Relaxed structures: BaPtCu

One point defect at a time was put into BaPtCu: Cu vacancy; Pt-on-Cu antisite; B interstitial. The perfect cell has 24 atoms. Its lattice was held, and the atoms relaxed.

BaPtCu (P-6m2), relaxed in r2SCAN:
{"group": "P-6m2", "cell": {"a": 4.354, "c": 4.509}, "sites": [["Ba", "1e", "2/3", "1/3", 0], ["Cu", "1d", "1/3", "2/3", 0.5], ["Pt", "1b", 0, 0, 0.5]]}

BaPtCu (P-6m2), relaxed in PBEsol:
{"group": "P-6m2", "cell": {"a": 4.316, "c": 4.422}, "sites": [["Ba", "1e", "2/3", "1/3", 0], ["Cu", "1d", "1/3", "2/3", 0.5], ["Pt", "1b", 0, 0, 0.5]]}

A neutral Cu vacancy in BaPtCu (P-6m2), 24-atom cell, relaxed in r2SCAN:
{"group": "P-6m2", "cell": {"a": 8.709, "c": 9.018}, "sites": [["Ba", "2i", "2/3", "1/3", 0.2472], ["Ba", "6n", 0.1645, 0.3289, 0.2456], ["Cu", "1b", 0, 0, 0.5], ["Cu", "3j", 0.0047, 0.5023, 0], ["Cu", "3k", 0.0006, 0.5003, 0.5], ["Pt", "1c", "1/3", "2/3", 0], ["Pt", "1d", "1/3", "2/3", 0.5], ["Pt", "3j", 0.3511, 0.1755, 0], ["Pt", "3k", 0.3328, 0.1664, 0.5]]}

A neutral Cu vacancy in BaPtCu (P-6m2), 24-atom cell, relaxed in PBEsol:
{"group": "P-6m2", "cell": {"a": 8.631, "c": 8.843}, "sites": [["Ba", "2i", "2/3", "1/3", 0.2466], ["Ba", "6n", 0.1644, 0.3287, 0.2458], ["Cu", "1b", 0, 0, 0.5], ["Cu", "3j", 0.0036, 0.5018, 0], ["Cu", "3k", 0.0005, 0.5002, 0.5], ["Pt", "1c", "1/3", "2/3", 0], ["Pt", "1d", "1/3", "2/3", 0.5], ["Pt", "3j", 0.3472, 0.1736, 0], ["Pt", "3k", 0.333, 0.1665, 0.5]]}

A neutral Pt-on-Cu antisite in BaPtCu (P-6m2), 24-atom cell, relaxed in r2SCAN:
{"group": "P-6m2", "cell": {"a": 8.709, "c": 9.018}, "sites": [["Ba", "2i", "2/3", "1/3", 0.2526], ["Ba", "6n", 0.1655, 0.3311, 0.2509], ["Cu", "1b", 0, 0, 0.5], ["Cu", "3j", 0.0019, 0.501, 0], ["Cu", "3k", 0.0007, 0.5003, 0.5], ["Pt", "1a", 0, 0, 0], ["Pt", "1c", "1/3", "2/3", 0], ["Pt", "1d", "1/3", "2/3", 0.5], ["Pt", "3j", 0.3418, 0.1709, 0], ["Pt", "3k", 0.3333, 0.1666, 0.5]]}

A neutral Pt-on-Cu antisite in BaPtCu (P-6m2), 24-atom cell, relaxed in PBEsol:
{"group": "P-6m2", "cell": {"a": 8.631, "c": 8.843}, "sites": [["Ba", "2i", "2/3", "1/3", 0.253], ["Ba", "6n", 0.1657, 0.3313, 0.2513], ["Cu", "1b", 0, 0, 0.5], ["Cu", "3j", 0.0023, 0.5012, 0], ["Cu", "3k", 0.0006, 0.5003, 0.5], ["Pt", "1a", 0, 0, 0], ["Pt", "1c", "1/3", "2/3", 0], ["Pt", "1d", "1/3", "2/3", 0.5], ["Pt", "3j", 0.3418, 0.1709, 0], ["Pt", "3k", 0.3333, 0.1667, 0.5]]}

A neutral B interstitial in BaPtCu (P-6m2), 24-atom cell, relaxed in r2SCAN:
25
Lattice="8.7088 0 0 -4.3544 7.5421 0 0 0 9.0176" pbc="T T T"
B 3.138 0.703 2.254
Cu 6.396 1.138 2.254
Cu 1.5 1.648 2.254
Pt 4.206 2.351 2.254
Pt -0.537 2.824 2.254
Cu 4.442 4.977 2.254
Cu 0.035 5.205 2.254
Pt 2.259 6.238 2.254
Pt -2.11 6.495 2.254
Ba 8.696 0.007 4.53
Ba 2.165 3.778 4.53
Ba 6.48 3.801 4.582
Ba 0.123 7.471 4.685
Cu 2.192 1.249 6.763
Cu 6.571 1.266 6.763
Pt 0.027 2.498 6.763
Pt 4.362 2.507 6.763
Cu 0.012 4.99 6.763
Cu 4.373 5.017 6.763
Pt -2.167 6.282 6.763
Pt 2.221 6.26 6.763
Ba 0.123 7.471 8.841
Ba 6.48 3.801 8.945
Ba 8.696 0.007 8.997
Ba 2.165 3.778 8.997

A neutral B interstitial in BaPtCu (P-6m2), 24-atom cell, relaxed in PBEsol:
25
Lattice="8.6314 0 0 -4.3157 7.475 0 0 0 8.8432" pbc="T T T"
B 3.129 0.685 2.211
Cu 6.333 1.121 2.211
Cu 1.493 1.63 2.211
Pt 4.17 2.347 2.211
Pt -0.542 2.805 2.211
Cu 4.41 4.929 2.211
Cu 0.038 5.167 2.211
Pt 2.251 6.175 2.211
Pt -2.106 6.427 2.211
Ba 8.615 0.01 4.44
Ba 2.141 3.747 4.44
Ba 6.42 3.769 4.495
Ba 0.128 7.401 4.595
Cu 2.172 1.237 6.632
Cu 6.51 1.255 6.632
Pt 0.027 2.476 6.632
Pt 4.322 2.485 6.632
Cu 0.01 4.947 6.632
Cu 4.334 4.973 6.632
Pt -2.149 6.228 6.632
Pt 2.199 6.205 6.632
Ba 0.128 7.401 8.669
Ba 8.615 0.01 8.825
Ba 2.141 3.747 8.825
Ba 6.42 3.769 8.769
